Relaxed structures: LaRh4Sn6

Films of LaRh4Sn6 with (001) faces were cut to different thicknesses. Each has the bulk's composition, and bare surfaces. Indices refer to the conventional cell of the ordered crystal (I-42m). The in-plane lattice was held at the bulk's, and all atoms relaxed.

The (001) surface of LaRh4Sn6 (I-42m), 4.8 Å film, relaxed in r2SCAN:
11
Lattice="7.016 0 0 0 7.016 0 0 0 16.821" pbc="T T F"
Sn 5.919 1.097 6.382
Sn 1.097 5.919 6.382
Rh 1.287 1.287 7.824
Rh 5.729 5.729 7.824
Sn 3.508 0 8.41
Sn 0 3.508 8.41
La 3.508 3.508 8.41
Rh 5.729 1.287 8.997
Rh 1.287 5.729 8.997
Sn 1.097 1.097 10.439
Sn 5.919 5.919 10.439

The (001) surface of LaRh4Sn6 (I-42m), 4.8 Å film, relaxed in PBEsol:
11
Lattice="6.9581 0 0 0 6.9581 0 0 0 16.821" pbc="T T F"
Sn 5.857 1.101 6.386
Sn 1.101 5.857 6.386
Rh 1.271 1.271 7.814
Rh 5.687 5.687 7.814
Sn 3.479 0 8.41
Sn 0 3.479 8.41
La 3.479 3.479 8.41
Rh 5.687 1.271 9.007
Rh 1.271 5.687 9.007
Sn 1.101 1.101 10.435
Sn 5.857 5.857 10.435

The (001) surface of LaRh4Sn6 (I-42m), 9.6 Å film, relaxed in r2SCAN:
22
Lattice="7.016 0 0 0 7.016 0 0 0 21.6232" pbc="T T F"
Sn 5.907 1.109 6.314
Sn 1.109 5.907 6.314
Rh 1.163 1.163 7.801
Rh 5.853 5.853 7.801
Sn 3.508 0 8.138
Sn 0 3.508 8.138
La 3.508 3.508 8.237
Rh 5.648 1.368 9.105
Rh 1.368 5.648 9.105
Sn 1.127 1.127 10.363
Sn 5.889 5.889 10.363
Sn 4.635 2.381 11.261
Sn 2.381 4.635 11.261
Rh 2.14 2.14 12.519
Rh 4.876 4.876 12.519
La 0 0 13.386
Sn 3.508 0 13.486
Sn 0 3.508 13.486
Rh 4.671 2.345 13.822
Rh 2.345 4.671 13.822
Sn 2.399 2.399 15.309
Sn 4.617 4.617 15.309

The (001) surface of LaRh4Sn6 (I-42m), 9.6 Å film, relaxed in PBEsol:
22
Lattice="6.9581 0 0 0 6.9581 0 0 0 21.6232" pbc="T T F"
Sn 5.839 1.119 6.315
Sn 1.119 5.839 6.315
Rh 1.139 1.139 7.798
Rh 5.819 5.819 7.798
Sn 3.479 0 8.145
Sn 0 3.479 8.145
La 3.479 3.479 8.285
Rh 5.605 1.353 9.107
Rh 1.353 5.605 9.107
Sn 1.13 1.13 10.359
Sn 5.828 5.828 10.359
Sn 4.609 2.349 11.264
Sn 2.349 4.609 11.264
Rh 2.126 2.126 12.516
Rh 4.832 4.832 12.516
La 0 0 13.338
Sn 3.479 0 13.478
Sn 0 3.479 13.478
Rh 4.618 2.34 13.825
Rh 2.34 4.618 13.825
Sn 2.36 2.36 15.308
Sn 4.598 4.598 15.308

The (001) surface of LaRh4Sn6 (I-42m), 14.4 Å film, relaxed in r2SCAN:
33
Lattice="7.016 0 0 0 7.016 0 0 0 26.4254" pbc="T T F"
Sn 5.908 1.108 6.291
Sn 1.108 5.908 6.291
Rh 1.188 1.188 7.762
Rh 5.828 5.828 7.762
Sn 3.508 0 8.113
Sn 0 3.508 8.113
La 3.508 3.508 8.148
Rh 5.689 1.327 9.117
Rh 1.327 5.689 9.117
Sn 1.173 1.173 10.317
Sn 5.843 5.843 10.317
Sn 4.666 2.35 11.234
Sn 2.35 4.666 11.234
Rh 2.235 2.235 12.469
Rh 4.781 4.781 12.469
La 0 0 13.213
Sn 3.508 0 13.213
Sn 0 3.508 13.213
Rh 4.781 2.235 13.956
Rh 2.235 4.781 13.956
Sn 2.35 2.35 15.191
Sn 4.666 4.666 15.191
Sn 5.843 1.173 16.108
Sn 1.173 5.843 16.108
Rh 1.327 1.327 17.308
Rh 5.689 5.689 17.308
Sn 3.508 0 18.312
Sn 0 3.508 18.312
La 3.508 3.508 18.277
Rh 5.828 1.188 18.664
Rh 1.188 5.828 18.664
Sn 1.108 1.108 20.134
Sn 5.908 5.908 20.134

The (001) surface of LaRh4Sn6 (I-42m), 14.4 Å film, relaxed in PBEsol:
33
Lattice="6.9581 0 0 0 6.9581 0 0 0 26.4254" pbc="T T F"
Sn 5.838 1.12 6.297
Sn 1.12 5.838 6.297
Rh 1.156 1.156 7.773
Rh 5.802 5.802 7.773
Sn 3.479 0 8.126
Sn 0 3.479 8.126
La 3.479 3.479 8.229
Rh 5.642 1.316 9.12
Rh 1.316 5.642 9.12
Sn 1.169 1.169 10.334
Sn 5.789 5.789 10.334
Sn 4.642 2.316 11.239
Sn 2.316 4.642 11.239
Rh 2.228 2.228 12.475
Rh 4.731 4.731 12.475
La 0 0 13.213
Sn 3.479 0 13.213
Sn 0 3.479 13.213
Rh 4.731 2.228 13.95
Rh 2.228 4.731 13.95
Sn 2.316 2.316 15.186
Sn 4.642 4.642 15.186
Sn 5.789 1.169 16.092
Sn 1.169 5.789 16.092
Rh 1.316 1.316 17.306
Rh 5.642 5.642 17.306
La 3.479 3.479 18.196
Sn 3.479 0 18.299
Sn 0 3.479 18.299
Rh 5.802 1.156 18.653
Rh 1.156 5.802 18.653
Sn 1.12 1.12 20.129
Sn 5.838 5.838 20.129
